Relaxed structures: InGa6Sb5As2

Biaxial strain was applied to InGa6Sb5As2 in the (0001) plane. Positive strain is tensile. Indices refer to the conventional cell of the ordered crystal (R3m). The atoms and the rest of the lattice relaxed, so that the only stress is the imposed one.

InGa6Sb5As2 (R3m), -3% biaxial strain in the (0001) plane, relaxed in r2SCAN (VASP):
{"group": "R3m", "cell": {"a": 4.164, "c": 74.609}, "sites": [["As", "3a", 0, 0, 0.1071], ["As", "3a", 0, 0, 0.5372], ["Ga", "3a", 0, 0, 0], ["Ga", "3a", 0, 0, 0.14], ["Ga", "3a", 0, 0, 0.2849], ["Ga", "3a", 0, 0, 0.4303], ["Ga", "3a", 0, 0, 0.5699], ["Ga", "3a", 0, 0, 0.7151], ["In", "3a", 0, 0, 0.8574], ["Sb", "3a", 0, 0, 0.2496], ["Sb", "3a", 0, 0, 0.3947], ["Sb", "3a", 0, 0, 0.6796], ["Sb", "3a", 0, 0, 0.8196], ["Sb", "3a", 0, 0, 0.9646]]}

InGa6Sb5As2 (R3m), -3% biaxial strain in the (0001) plane, relaxed in PBEsol (VASP):
{"group": "R3m", "cell": {"a": 4.15, "c": 74.461}, "sites": [["As", "3a", 0, 0, 0.4628], ["As", "3a", 0, 0, 0.893], ["Ga", "3a", 0, 0, 0.2849], ["Ga", "3a", 0, 0, 0.4301], ["Ga", "3a", 0, 0, 0.5697], ["Ga", "3a", 0, 0, 0.7151], ["Ga", "3a", 0, 0, 0.8601], ["Ga", "3a", 0, 0, 0], ["In", "3a", 0, 0, 0.1426], ["Sb", "3a", 0, 0, 0.0354], ["Sb", "3a", 0, 0, 0.1803], ["Sb", "3a", 0, 0, 0.3203], ["Sb", "3a", 0, 0, 0.6053], ["Sb", "3a", 0, 0, 0.7504]]}

InGa6Sb5As2 (R3m), -1.5% biaxial strain in the (0001) plane, relaxed in r2SCAN (VASP):
{"group": "R3m", "cell": {"a": 4.228, "c": 74.072}, "sites": [["As", "3a", 0, 0, 0.107], ["As", "3a", 0, 0, 0.5371], ["Ga", "3a", 0, 0, 0.0001], ["Ga", "3a", 0, 0, 0.1402], ["Ga", "3a", 0, 0, 0.2851], ["Ga", "3a", 0, 0, 0.4304], ["Ga", "3a", 0, 0, 0.5701], ["Ga", "3a", 0, 0, 0.7152], ["In", "3a", 0, 0, 0.8577], ["Sb", "3a", 0, 0, 0.2494], ["Sb", "3a", 0, 0, 0.3944], ["Sb", "3a", 0, 0, 0.6794], ["Sb", "3a", 0, 0, 0.8195], ["Sb", "3a", 0, 0, 0.9644]]}

InGa6Sb5As2 (R3m), -1.5% biaxial strain in the (0001) plane, relaxed in PBEsol (VASP):
{"group": "R3m", "cell": {"a": 4.214, "c": 73.862}, "sites": [["As", "3a", 0, 0, 0.1069], ["As", "3a", 0, 0, 0.537], ["Ga", "3a", 0, 0, 0.0002], ["Ga", "3a", 0, 0, 0.1402], ["Ga", "3a", 0, 0, 0.2851], ["Ga", "3a", 0, 0, 0.4305], ["Ga", "3a", 0, 0, 0.5701], ["Ga", "3a", 0, 0, 0.7152], ["In", "3a", 0, 0, 0.8576], ["Sb", "3a", 0, 0, 0.2494], ["Sb", "3a", 0, 0, 0.3945], ["Sb", "3a", 0, 0, 0.6795], ["Sb", "3a", 0, 0, 0.8195], ["Sb", "3a", 0, 0, 0.9644]]}

InGa6Sb5As2 (R3m), +1.5% biaxial strain in the (0001) plane, relaxed in r2SCAN (VASP):
{"group": "R3m", "cell": {"a": 4.357, "c": 73.042}, "sites": [["As", "3a", 0, 0, 0.1069], ["As", "3a", 0, 0, 0.5367], ["Ga", "3a", 0, 0, 0.0004], ["Ga", "3a", 0, 0, 0.1406], ["Ga", "3a", 0, 0, 0.2854], ["Ga", "3a", 0, 0, 0.4306], ["Ga", "3a", 0, 0, 0.5703], ["Ga", "3a", 0, 0, 0.7155], ["In", "3a", 0, 0, 0.8581], ["Sb", "3a", 0, 0, 0.249], ["Sb", "3a", 0, 0, 0.3941], ["Sb", "3a", 0, 0, 0.6791], ["Sb", "3a", 0, 0, 0.8193], ["Sb", "3a", 0, 0, 0.9641]]}

InGa6Sb5As2 (R3m), +1.5% biaxial strain in the (0001) plane, relaxed in PBEsol (VASP):
{"group": "R3m", "cell": {"a": 4.343, "c": 72.754}, "sites": [["As", "3a", 0, 0, 0.1067], ["As", "3a", 0, 0, 0.5366], ["Ga", "3a", 0, 0, 0.0005], ["Ga", "3a", 0, 0, 0.1405], ["Ga", "3a", 0, 0, 0.2854], ["Ga", "3a", 0, 0, 0.4307], ["Ga", "3a", 0, 0, 0.5703], ["Ga", "3a", 0, 0, 0.7155], ["In", "3a", 0, 0, 0.858], ["Sb", "3a", 0, 0, 0.249], ["Sb", "3a", 0, 0, 0.3941], ["Sb", "3a", 0, 0, 0.6791], ["Sb", "3a", 0, 0, 0.8192], ["Sb", "3a", 0, 0, 0.9641]]}

InGa6Sb5As2 (R3m), +3% biaxial strain in the (0001) plane, relaxed in r2SCAN (VASP):
{"group": "R3m", "cell": {"a": 4.421, "c": 72.579}, "sites": [["As", "3a", 0, 0, 0.1068], ["As", "3a", 0, 0, 0.5366], ["Ga", "3a", 0, 0, 0.0006], ["Ga", "3a", 0, 0, 0.1407], ["Ga", "3a", 0, 0, 0.2855], ["Ga", "3a", 0, 0, 0.4307], ["Ga", "3a", 0, 0, 0.5704], ["Ga", "3a", 0, 0, 0.7156], ["In", "3a", 0, 0, 0.8583], ["Sb", "3a", 0, 0, 0.2489], ["Sb", "3a", 0, 0, 0.3939], ["Sb", "3a", 0, 0, 0.679], ["Sb", "3a", 0, 0, 0.8192], ["Sb", "3a", 0, 0, 0.9639]]}

InGa6Sb5As2 (R3m), +3% biaxial strain in the (0001) plane, relaxed in PBEsol (VASP):
{"group": "R3m", "cell": {"a": 4.407, "c": 72.227}, "sites": [["As", "3a", 0, 0, 0.4635], ["As", "3a", 0, 0, 0.8934], ["Ga", "3a", 0, 0, 0.2843], ["Ga", "3a", 0, 0, 0.4295], ["Ga", "3a", 0, 0, 0.5692], ["Ga", "3a", 0, 0, 0.7145], ["Ga", "3a", 0, 0, 0.8593], ["Ga", "3a", 0, 0, 0.9994], ["In", "3a", 0, 0, 0.1418], ["Sb", "3a", 0, 0, 0.0361], ["Sb", "3a", 0, 0, 0.1809], ["Sb", "3a", 0, 0, 0.321], ["Sb", "3a", 0, 0, 0.6061], ["Sb", "3a", 0, 0, 0.7511]]}

InGa6Sb5As2 (R3m), +3% biaxial strain in the (0001) plane, other dimensions held, relaxed in r2SCAN (VASP):
{"group": "R3m", "cell": {"a": 4.421, "c": 73.552}, "sites": [["As", "3a", 0, 0, 0.1069], ["As", "3a", 0, 0, 0.5367], ["Ga", "3a", 0, 0, 0.0004], ["Ga", "3a", 0, 0, 0.1406], ["Ga", "3a", 0, 0, 0.2854], ["Ga", "3a", 0, 0, 0.4306], ["Ga", "3a", 0, 0, 0.5703], ["Ga", "3a", 0, 0, 0.7155], ["In", "3a", 0, 0, 0.8582], ["Sb", "3a", 0, 0, 0.249], ["Sb", "3a", 0, 0, 0.394], ["Sb", "3a", 0, 0, 0.679], ["Sb", "3a", 0, 0, 0.8193], ["Sb", "3a", 0, 0, 0.964]]}

InGa6Sb5As2 (R3m), +3% biaxial strain in the (0001) plane, other dimensions held, relaxed in PBEsol (VASP):
{"group": "R3m", "cell": {"a": 4.407, "c": 73.301}, "sites": [["As", "3a", 0, 0, 0.4634], ["As", "3a", 0, 0, 0.8932], ["Ga", "3a", 0, 0, 0.2844], ["Ga", "3a", 0, 0, 0.4296], ["Ga", "3a", 0, 0, 0.5693], ["Ga", "3a", 0, 0, 0.7146], ["Ga", "3a", 0, 0, 0.8594], ["Ga", "3a", 0, 0, 0.9995], ["In", "3a", 0, 0, 0.1419], ["Sb", "3a", 0, 0, 0.036], ["Sb", "3a", 0, 0, 0.1808], ["Sb", "3a", 0, 0, 0.3209], ["Sb", "3a", 0, 0, 0.606], ["Sb", "3a", 0, 0, 0.751]]}
